Mg2HfZrRh2Ga2 (P-4m2)

This crystal was built from MgHfRhGa (F-43m) by replacing 50% of the Hf by Zr in an ordered pattern, then rearranging the Mg and Zr atoms into a pattern of space group P-4m2.

r2SCAN: meta-GGA DFT (VASP), gave the structure
HSE06: hybrid DFT (VASP), at the r2SCAN geometry
PET-OMat-S: machine-learned potential, relaxed for itself
optB88-vdW: plane-wave DFT (VASP), at the r2SCAN geometry

Computing times, on virtual CPUs of a shared Intel Xeon server
Method | k-points | One run
r2SCAN (VASP) | 8×8×6 | not given
r2SCAN (GPAW) | 8×8×6 | 3.2 min on 8 CPUs
optB88-vdW (VASP) | 8×8×6 | not given
revTPSS (VASP) | 8×8×6 | not given
HSE06 (VASP) | 8×8×6 | not given
PET-OMat-S | n/a | under 1 s on 1 CPU
PBEsol+DMFT (w2dynamics) | 8×8×6 | not given
One run is the wall time to compute the 8-atom cell from scratch, at fixed geometry with those k-points, plus any analysis of its bands, orbitals and charges, which differs between methods. HSE06 (VASP) takes its exact exchange from every second k-point along each axis. DMFT's k-points and times are for primitive cells, which can have fewer atoms, and one run covers its bands and all the iterations of its loop.

HSE06 tends to make a metal's bands too wide and its moments too large, so a GGA is often nearer to measurement. The density of states is a broadened average over interpolated bands, and can be 20% or more from the value at the Fermi level itself.

data_Mg2HfZrRh2Ga2
_symmetry_space_group_name_H-M 'P-4m2'
_symmetry_Int_Tables_number 115
_cell_length_a 4.551
_cell_length_b 4.551
_cell_length_c 6.581
_cell_angle_alpha 90
_cell_angle_beta 90
_cell_angle_gamma 90
loop_
_atom_site_label
_atom_site_fract_x
_atom_site_fract_y
_atom_site_fract_z
Mg1 0 0 0
Zr1 0.5 0.5 0.5
Ga1 0.5 0 0.2461
Rh1 0 0.5 0.2426
Mg2 0 0 0.5
Hf1 0.5 0.5 0

Property | Method and value
Formation energy (eV/atom) | r2SCAN gives −0.541, PET-OMat-S gives −0.500
Volume per atom (Å³) | r2SCAN gives 17.04, PET-OMat-S gives 17.40
Bulk modulus (GPa) | PET-OMat-S gives 116
Density of states at E_F (states/eV per atom) | r2SCAN gives 0.50, HSE06 gives 0.39, optB88-vdW gives 0.57

It has no band gap in r2SCAN. It has none in HSE06 either. Dynamical mean-field theory (PBEsol+DMFT in w2dynamics; U = 4.5 eV and J = 0.67 eV on Rh d) describes the paramagnet at 600 K. Such results depend on U and J. The paramagnet is a Fermi liquid. It has a mass enhancement of 1.1 and no large unscreened d moment.

At 0 K, PET-OMat-S finds it unstable, with imaginary vibration in a supercell of 64 atoms (down to 68i cm⁻¹).